Relaxed structures: InAlAsSb

In InAlAsSb, every Al atom was replaced by B or Ga. Each began in the structure of InAlAsSb, and the atoms and the lattice relaxed within its symmetry.

InGaAsSb (Pmm2), held on the lattice of InAlAsSb, relaxed in PBE (VASP):
{"group": "Pmm2", "cell": {"a": 4.35, "b": 4.401, "c": 6.195}, "sites": [["As", "1c", 0.5, 0, 0.7665], ["Ga", "1a", 0, 0, 0.9848], ["In", "1d", 0.5, 0.5, 0.5182], ["Sb", "1b", 0, 0.5, 0.2305]]}
